Relaxed structures: HfIrSn

In HfIrSn, every Ir atom was replaced by Cu, Ru or Au. Each began in the structure of HfIrSn, and the atoms and the lattice relaxed within its symmetry.

HfIrSn (F-43m), relaxed in optB88-vdW (VASP):
{"group": "F-43m", "cell": {"a": 6.361}, "sites": [["Hf", "4a", 0, 0, 0], ["Ir", "4c", 0.25, 0.25, 0.25], ["Sn", "4b", 0, 0, 0.5]]}

HfIrSn (F-43m), relaxed in vdW-DF3-opt1 (Quantum ESPRESSO):
{"group": "F-43m", "cell": {"a": 6.306}, "sites": [["Hf", "4a", 0, 0, 0], ["Ir", "4c", 0.25, 0.25, 0.25], ["Sn", "4b", 0, 0, 0.5]]}

HfIrSn (F-43m), relaxed in SCAN (VASP):
{"group": "F-43m", "cell": {"a": 6.269}, "sites": [["Hf", "4a", 0, 0, 0], ["Ir", "4c", 0.25, 0.25, 0.25], ["Sn", "4b", 0, 0, 0.5]]}

HfIrSn (F-43m), relaxed in HISS+SOC (our DFT code):
{"group": "F-43m", "cell": {"a": 6.303}, "sites": [["Hf", "4a", 0, 0, 0], ["Ir", "4c", 0.25, 0.25, 0.25], ["Sn", "4b", 0, 0, 0.5]]}

HfIrSn (F-43m), relaxed in HSE06 (our DFT code):
{"group": "F-43m", "cell": {"a": 6.328}, "sites": [["Hf", "4a", 0, 0, 0], ["Ir", "4c", 0.25, 0.25, 0.25], ["Sn", "4b", 0, 0, 0.5]]}

HfCuSn (F-43m), relaxed in PBEsol (our DFT code):
{"group": "F-43m", "cell": {"a": 6.123}, "sites": [["Cu", "4c", 0.25, 0.25, 0.25], ["Hf", "4a", 0, 0, 0], ["Sn", "4b", 0, 0, 0.5]]}

HfCuSn (F-43m), relaxed in optB88-vdW (VASP):
{"group": "F-43m", "cell": {"a": 6.193}, "sites": [["Cu", "4c", 0.25, 0.25, 0.25], ["Hf", "4a", 0, 0, 0], ["Sn", "4b", 0, 0, 0.5]]}

HfCuSn (F-43m), relaxed in vdW-DF3-opt1 (Quantum ESPRESSO):
{"group": "F-43m", "cell": {"a": 6.128}, "sites": [["Cu", "4c", 0.25, 0.25, 0.25], ["Hf", "4a", 0, 0, 0], ["Sn", "4b", 0, 0, 0.5]]}

HfCuSn (F-43m), relaxed in SCAN (VASP):
{"group": "F-43m", "cell": {"a": 6.114}, "sites": [["Cu", "4c", 0.25, 0.25, 0.25], ["Hf", "4a", 0, 0, 0], ["Sn", "4b", 0, 0, 0.5]]}

HfCuSn (F-43m), relaxed in HISS+SOC (our DFT code):
{"group": "F-43m", "cell": {"a": 6.151}, "sites": [["Cu", "4c", 0.25, 0.25, 0.25], ["Hf", "4a", 0, 0, 0], ["Sn", "4b", 0, 0, 0.5]]}

HfCuSn (F-43m), relaxed in HSE06 (our DFT code):
{"group": "F-43m", "cell": {"a": 6.173}, "sites": [["Cu", "4c", 0.25, 0.25, 0.25], ["Hf", "4a", 0, 0, 0], ["Sn", "4b", 0, 0, 0.5]]}

HfCuSn (F-43m), relaxed in LDA (SIESTA):
{"group": "F-43m", "cell": {"a": 6.051}, "sites": [["Cu", "4c", 0.25, 0.25, 0.25], ["Hf", "4a", 0, 0, 0], ["Sn", "4b", 0, 0, 0.5]]}

HfRuSn (F-43m), relaxed in PBEsol (our DFT code):
{"group": "F-43m", "cell": {"a": 6.277}, "sites": [["Hf", "4a", 0, 0, 0], ["Ru", "4c", 0.25, 0.25, 0.25], ["Sn", "4b", 0, 0, 0.5]]}

HfRuSn (F-43m), relaxed in optB88-vdW (VASP):
{"group": "F-43m", "cell": {"a": 6.337}, "sites": [["Hf", "4a", 0, 0, 0], ["Ru", "4c", 0.25, 0.25, 0.25], ["Sn", "4b", 0, 0, 0.5]]}

HfRuSn (F-43m), relaxed in vdW-DF3-opt1 (Quantum ESPRESSO):
{"group": "F-43m", "cell": {"a": 6.285}, "sites": [["Hf", "4a", 0, 0, 0], ["Ru", "4c", 0.25, 0.25, 0.25], ["Sn", "4b", 0, 0, 0.5]]}

HfRuSn (F-43m), relaxed in SCAN (VASP):
{"group": "F-43m", "cell": {"a": 6.273}, "sites": [["Hf", "4a", 0, 0, 0], ["Ru", "4c", 0.25, 0.25, 0.25], ["Sn", "4b", 0, 0, 0.5]]}

HfRuSn (F-43m), relaxed in HISS+SOC (our DFT code):
{"group": "F-43m", "cell": {"a": 6.284}, "sites": [["Hf", "4a", 0, 0, 0], ["Ru", "4c", 0.25, 0.25, 0.25], ["Sn", "4b", 0, 0, 0.5]]}

HfRuSn (F-43m), relaxed in HSE06 (our DFT code):
{"group": "F-43m", "cell": {"a": 6.303}, "sites": [["Hf", "4a", 0, 0, 0], ["Ru", "4c", 0.25, 0.25, 0.25], ["Sn", "4b", 0, 0, 0.5]]}

HfRuSn (F-43m), relaxed in LDA (SIESTA):
{"group": "F-43m", "cell": {"a": 6.236}, "sites": [["Hf", "4a", 0, 0, 0], ["Ru", "4c", 0.25, 0.25, 0.25], ["Sn", "4b", 0, 0, 0.5]]}

HfAuSn (F-43m), relaxed in PBEsol (our DFT code):
{"group": "F-43m", "cell": {"a": 6.428}, "sites": [["Au", "4c", 0.25, 0.25, 0.25], ["Hf", "4a", 0, 0, 0], ["Sn", "4b", 0, 0, 0.5]]}

HfAuSn (F-43m), relaxed in optB88-vdW (VASP):
{"group": "F-43m", "cell": {"a": 6.504}, "sites": [["Au", "4c", 0.25, 0.25, 0.25], ["Hf", "4a", 0, 0, 0], ["Sn", "4b", 0, 0, 0.5]]}

HfAuSn (F-43m), relaxed in vdW-DF3-opt1 (Quantum ESPRESSO):
{"group": "F-43m", "cell": {"a": 6.44}, "sites": [["Au", "4c", 0.25, 0.25, 0.25], ["Hf", "4a", 0, 0, 0], ["Sn", "4b", 0, 0, 0.5]]}

HfAuSn (F-43m), relaxed in SCAN (VASP):
{"group": "F-43m", "cell": {"a": 6.398}, "sites": [["Au", "4c", 0.25, 0.25, 0.25], ["Hf", "4a", 0, 0, 0], ["Sn", "4b", 0, 0, 0.5]]}

HfAuSn (F-43m), relaxed in HISS+SOC (our DFT code):
{"group": "F-43m", "cell": {"a": 6.43}, "sites": [["Au", "4c", 0.25, 0.25, 0.25], ["Hf", "4a", 0, 0, 0], ["Sn", "4b", 0, 0, 0.5]]}

HfAuSn (F-43m), relaxed in HSE06 (our DFT code):
{"group": "F-43m", "cell": {"a": 6.46}, "sites": [["Au", "4c", 0.25, 0.25, 0.25], ["Hf", "4a", 0, 0, 0], ["Sn", "4b", 0, 0, 0.5]]}

HfAuSn (F-43m), relaxed in LDA (SIESTA):
{"group": "F-43m", "cell": {"a": 6.369}, "sites": [["Au", "4c", 0.25, 0.25, 0.25], ["Hf", "4a", 0, 0, 0], ["Sn", "4b", 0, 0, 0.5]]}

HfCuSn (F-43m), held on the lattice of HfIrSn, relaxed in r2SCAN (our DFT code):
{"group": "F-43m", "cell": {"a": 6.332}, "sites": [["Cu", "4c", 0.25, 0.25, 0.25], ["Hf", "4a", 0, 0, 0], ["Sn", "4b", 0, 0, 0.5]]}

HfCuSn (F-43m), held on the lattice of HfIrSn, relaxed in PBEsol (our DFT code):
{"group": "F-43m", "cell": {"a": 6.299}, "sites": [["Cu", "4c", 0.25, 0.25, 0.25], ["Hf", "4a", 0, 0, 0], ["Sn", "4b", 0, 0, 0.5]]}

HfCuSn (F-43m), held on the lattice of HfIrSn, relaxed in optB88-vdW (VASP):
{"group": "F-43m", "cell": {"a": 6.361}, "sites": [["Cu", "4c", 0.25, 0.25, 0.25], ["Hf", "4a", 0, 0, 0], ["Sn", "4b", 0, 0, 0.5]]}

HfCuSn (F-43m), held on the lattice of HfIrSn, relaxed in vdW-DF3-opt1 (Quantum ESPRESSO):
{"group": "F-43m", "cell": {"a": 6.306}, "sites": [["Cu", "4c", 0.25, 0.25, 0.25], ["Hf", "4a", 0, 0, 0], ["Sn", "4b", 0, 0, 0.5]]}

HfCuSn (F-43m), held on the lattice of HfIrSn, relaxed in SCAN (VASP):
{"group": "F-43m", "cell": {"a": 6.269}, "sites": [["Cu", "4c", 0.25, 0.25, 0.25], ["Hf", "4a", 0, 0, 0], ["Sn", "4b", 0, 0, 0.5]]}

HfCuSn (F-43m), held on the lattice of HfIrSn, relaxed in HISS+SOC (our DFT code):
{"group": "F-43m", "cell": {"a": 6.303}, "sites": [["Cu", "4c", 0.25, 0.25, 0.25], ["Hf", "4a", 0, 0, 0], ["Sn", "4b", 0, 0, 0.5]]}

HfCuSn (F-43m), held on the lattice of HfIrSn, relaxed in HSE06 (our DFT code):
{"group": "F-43m", "cell": {"a": 6.328}, "sites": [["Cu", "4c", 0.25, 0.25, 0.25], ["Hf", "4a", 0, 0, 0], ["Sn", "4b", 0, 0, 0.5]]}

HfCuSn (F-43m), held on the lattice of HfIrSn, relaxed in LDA (SIESTA):
{"group": "F-43m", "cell": {"a": 6.246}, "sites": [["Cu", "4c", 0.25, 0.25, 0.25], ["Hf", "4a", 0, 0, 0], ["Sn", "4b", 0, 0, 0.5]]}
